Crystal record: U4PdPt3Au16 (P-43m)

U4PdPt3Au16 was derived from UPdCu4 (F-43m) by replacing Cu by Au, then replacing 75% of the Pd by Pt in an ordered pattern.

How was it computed?
The geometry is from PBEsol (VASP, 450 eV cutoff) under symmetry constraints. Values from the machine-learned potential SevenNet-0 follow a separate relaxation.

Computing times, on virtual CPUs of a shared Intel Xeon server
Method | k-points | One run
PBEsol (VASP) | 5×5×5 | 8.4 min on 16 CPUs
r2SCAN (VASP) | 5×5×5 | 10 min on 16 CPUs
SevenNet-0 | n/a | under 1 s on 1 CPU
One run is the wall time to compute the 24-atom cell from scratch, at fixed geometry with those k-points, plus any analysis of its bands, orbitals and charges, which differs between methods.

A machine-learned potential finds that this structure, once disturbed, distorts and gains at least 18 meV per atom. In compounds of U, Np and Pu the orbital moment opposes the spin and is usually the larger, so a spin moment doesn't compare with a measured moment. Several 5f metals to which DFT gives moments, such as δ-Pu and UAl2, really have no magnetic order. Spin-orbit coupling is left out of the properties listed below, though it is strong in a 5f shell. Spin-orbit coupling splits 5f bands by about 1 eV, so the gaps, masses and densities of states of a method without it are rough. PBEsol: Without a Hubbard U, the 5f levels lie too near the Fermi level, and PBEsol's volumes for magnetic 5f compounds are typically 4 to 5% below the measured ones. The density of states is a broadened average over interpolated bands, and can be 20% or more from the value at the Fermi level itself. The spins were started parallel, and another order may lie lower.

Where are the atoms?
{"space_group": "P-43m (No. 215)", "abc_angstrom": [7.628, 7.628, 7.628], "angles": [90, 90, 90], "sites": [["Au", "12i", 0.1247, 0.1247, 0.3735], ["Au", "4e", 0.3744, 0.3744, 0.3744], ["Pt", "3c", 0, 0.5, 0.5], ["Pd", "1a", 0, 0, 0], ["U", "4e", 0.2525, 0.2525, 0.7475]]}

What does the calculation predict?
Property | Method and value
Formation energy (eV/atom) | PBEsol gives −0.057, SevenNet-0 gives −0.116
Spin moment per atom (μB) | PBEsol gives 0.36
Volume per atom (Å³) | PBEsol gives 18.49, SevenNet-0 gives 19.87
Density of states within 0.4 eV of E_F (states/eV per atom) | PBEsol gives 1.70

It has no band gap in PBEsol, and the states at the Fermi level are mainly U f. r2SCAN in the program VASP disagrees on the density of states within 0.4 eV of E_F, giving 0.72 states/eV per atom.

What is known of its stability?
At 0 K, SevenNet-0 finds it unstable, with imaginary vibration at the zone centre (down to 44i cm⁻¹).